Relaxed structures: TiPd2Sb

In TiPd2Sb, one Sb atom in 8 was replaced by Ge or As. All runs used one cell of 32 atoms, in which the atoms and the lattice relaxed.

TiPd2Sb (P4/mmm), relaxed in PBEsol:
{"group": "P4/mmm", "cell": {"a": 3.991, "c": 4.085}, "sites": [["Pd", "2e", 0, 0.5, 0.5], ["Sb", "1c", 0.5, 0.5, 0], ["Ti", "1a", 0, 0, 0]]}

TiPd2Sb (P4/mmm), relaxed in HSE06:
{"group": "P4/mmm", "cell": {"a": 4.008, "c": 4.107}, "sites": [["Pd", "2e", 0, 0.5, 0.5], ["Sb", "1c", 0.5, 0.5, 0], ["Ti", "1a", 0, 0, 0]]}

TiPd2Sb (P4/mmm), relaxed in HISS:
{"group": "P4/mmm", "cell": {"a": 3.992, "c": 4.109}, "sites": [["Pd", "2e", 0, 0.5, 0.5], ["Sb", "1c", 0.5, 0.5, 0], ["Ti", "1a", 0, 0, 0]]}

Ge substituting for Sb in TiPd2Sb (P4/mmm), 1 in 8, relaxed in r2SCAN:
{"group": "I4/mmm", "cell": {"a": 11.324, "c": 8.219}, "sites": [["Ge", "2a", 0, 0, 0], ["Pd", "16k", 0.1254, 0.3746, 0.25], ["Pd", "16m", 0.1232, 0.1232, 0.2459], ["Sb", "2b", 0, 0, 0.5], ["Sb", "4c", 0, 0.5, 0], ["Sb", "8h", 0.2497, 0.2497, 0.5], ["Ti", "8i", 0, 0.2434, 0], ["Ti", "8j", 0, 0.2493, 0.5]]}

Ge substituting for Sb in TiPd2Sb (P4/mmm), 1 in 8, relaxed in PBEsol:
{"group": "I4/mmm", "cell": {"a": 11.236, "c": 8.157}, "sites": [["Ge", "2a", 0, 0, 0], ["Pd", "16k", 0.1254, 0.3746, 0.25], ["Pd", "16m", 0.1232, 0.1232, 0.2456], ["Sb", "2b", 0, 0, 0.5], ["Sb", "4c", 0, 0.5, 0], ["Sb", "8h", 0.2496, 0.2496, 0.5], ["Ti", "8i", 0, 0.244, 0], ["Ti", "8j", 0, 0.2493, 0.5]]}

Ge substituting for Sb in TiPd2Sb (P4/mmm), 1 in 8, relaxed in HSE06:
{"group": "I4/mmm", "cell": {"a": 11.282, "c": 8.203}, "sites": [["Ge", "2a", 0, 0, 0], ["Pd", "16k", 0.1254, 0.3746, 0.25], ["Pd", "16m", 0.1233, 0.1233, 0.2469], ["Sb", "2b", 0, 0, 0.5], ["Sb", "4c", 0, 0.5, 0], ["Sb", "8h", 0.2499, 0.2499, 0], ["Ti", "8i", 0, 0.2436, 0], ["Ti", "8j", 0, 0.2495, 0.5]]}

Ge substituting for Sb in TiPd2Sb (P4/mmm), 1 in 8, relaxed in HISS:
{"group": "I4/mmm", "cell": {"a": 11.236, "c": 8.214}, "sites": [["Ge", "2a", 0, 0, 0], ["Pd", "16k", 0.1253, 0.3747, 0.25], ["Pd", "16m", 0.1235, 0.1235, 0.2479], ["Sb", "2b", 0, 0, 0.5], ["Sb", "4c", 0, 0.5, 0], ["Sb", "8h", 0.2497, 0.2497, 0], ["Ti", "8i", 0, 0.2431, 0], ["Ti", "8j", 0, 0.2498, 0.5]]}

As substituting for Sb in TiPd2Sb (P4/mmm), 1 in 8, relaxed in r2SCAN:
{"group": "I4/mmm", "cell": {"a": 11.315, "c": 8.237}, "sites": [["As", "2a", 0, 0, 0], ["Pd", "16k", 0.1251, 0.3749, 0.25], ["Pd", "16m", 0.1245, 0.1245, 0.2519], ["Sb", "2b", 0, 0, 0.5], ["Sb", "4c", 0, 0.5, 0], ["Sb", "8h", 0.2493, 0.2493, 0], ["Ti", "8i", 0, 0.2391, 0], ["Ti", "8j", 0, 0.2506, 0.5]]}

As substituting for Sb in TiPd2Sb (P4/mmm), 1 in 8, relaxed in PBEsol:
{"group": "I4/mmm", "cell": {"a": 11.226, "c": 8.174}, "sites": [["As", "2a", 0, 0, 0], ["Pd", "16k", 0.1251, 0.3749, 0.25], ["Pd", "16m", 0.1244, 0.1244, 0.2514], ["Sb", "2b", 0, 0, 0.5], ["Sb", "4c", 0, 0.5, 0], ["Sb", "8h", 0.2494, 0.2494, 0], ["Ti", "8i", 0, 0.2397, 0], ["Ti", "8j", 0, 0.2504, 0.5]]}

As substituting for Sb in TiPd2Sb (P4/mmm), 1 in 8, relaxed in HSE06:
{"group": "I4/mmm", "cell": {"a": 11.276, "c": 8.215}, "sites": [["As", "2a", 0, 0, 0], ["Pd", "16k", 0.1251, 0.3749, 0.25], ["Pd", "16m", 0.1245, 0.1245, 0.2513], ["Sb", "2b", 0, 0, 0.5], ["Sb", "4c", 0, 0.5, 0], ["Sb", "8h", 0.2493, 0.2493, 0], ["Ti", "8i", 0, 0.2395, 0], ["Ti", "8j", 0, 0.2505, 0.5]]}

As substituting for Sb in TiPd2Sb (P4/mmm), 1 in 8, relaxed in HISS:
{"group": "I4/mmm", "cell": {"a": 11.233, "c": 8.215}, "sites": [["As", "2a", 0, 0, 0], ["Pd", "16k", 0.1251, 0.3749, 0.25], ["Pd", "16m", 0.1245, 0.1245, 0.2512], ["Sb", "2b", 0, 0, 0.5], ["Sb", "4c", 0, 0.5, 0], ["Sb", "8h", 0.2494, 0.2494, 0], ["Ti", "8i", 0, 0.2394, 0], ["Ti", "8j", 0, 0.2505, 0.5]]}
